Relaxed structures: Hf7V

Biaxial strain was applied to Hf7V in the (0001) plane. Positive strain is tensile. The atoms and the rest of the lattice relaxed, so that the only stress is the imposed one.

Hf7V (P-6m2), relaxed in PBEsol (GPAW) (doubtful):
{"group": "P-6m2", "cell": {"a": 3.143, "c": 19.404}, "sites": [["Hf", "1e", "2/3", "1/3", 0], ["Hf", "2h", "1/3", "2/3", 0.1299], ["Hf", "2h", "1/3", "2/3", 0.3902], ["Hf", "2i", "2/3", "1/3", 0.2587], ["V", "1f", "2/3", "1/3", 0.5]]}

Hf7V (P-6m2), -2% biaxial strain in the (0001) plane, relaxed in PBEsol (GPAW) (doubtful):
{"group": "P-6m2", "cell": {"a": 3.08, "c": 19.76}, "sites": [["Hf", "1e", "2/3", "1/3", 0], ["Hf", "2h", "1/3", "2/3", 0.1294], ["Hf", "2h", "1/3", "2/3", 0.3894], ["Hf", "2i", "2/3", "1/3", 0.2579], ["V", "1f", "2/3", "1/3", 0.5]]}

Hf7V (P-6m2), -1% biaxial strain in the (0001) plane, relaxed in PBEsol (GPAW) (doubtful):
{"group": "P-6m2", "cell": {"a": 3.111, "c": 19.578}, "sites": [["Hf", "1e", "2/3", "1/3", 0], ["Hf", "2h", "1/3", "2/3", 0.1296], ["Hf", "2h", "1/3", "2/3", 0.3898], ["Hf", "2i", "2/3", "1/3", 0.2582], ["V", "1f", "2/3", "1/3", 0.5]]}

Hf7V (P-6m2), +1% biaxial strain in the (0001) plane, relaxed in PBEsol (GPAW) (doubtful):
{"group": "P-6m2", "cell": {"a": 3.174, "c": 19.224}, "sites": [["Hf", "1e", "2/3", "1/3", 0], ["Hf", "2h", "1/3", "2/3", 0.1302], ["Hf", "2h", "1/3", "2/3", 0.3907], ["Hf", "2i", "2/3", "1/3", 0.2593], ["V", "1f", "2/3", "1/3", 0.5]]}

Hf7V (P-6m2), +2% biaxial strain in the (0001) plane, relaxed in PBEsol (GPAW) (doubtful):
{"group": "P-6m2", "cell": {"a": 3.205, "c": 19.037}, "sites": [["Hf", "1e", "2/3", "1/3", 0], ["Hf", "2h", "1/3", "2/3", 0.1306], ["Hf", "2h", "1/3", "2/3", 0.3913], ["Hf", "2i", "2/3", "1/3", 0.26], ["V", "1f", "2/3", "1/3", 0.5]]}

Hf7V (P-6m2), +2% biaxial strain in the (0001) plane, other dimensions held, relaxed in PBEsol (GPAW) (doubtful):
{"group": "P-6m2", "cell": {"a": 3.205, "c": 19.403}, "sites": [["Hf", "1e", "2/3", "1/3", 0], ["Hf", "2h", "1/3", "2/3", 0.1303], ["Hf", "2h", "1/3", "2/3", 0.3909], ["Hf", "2i", "2/3", "1/3", 0.2591], ["V", "1f", "2/3", "1/3", 0.5]]}
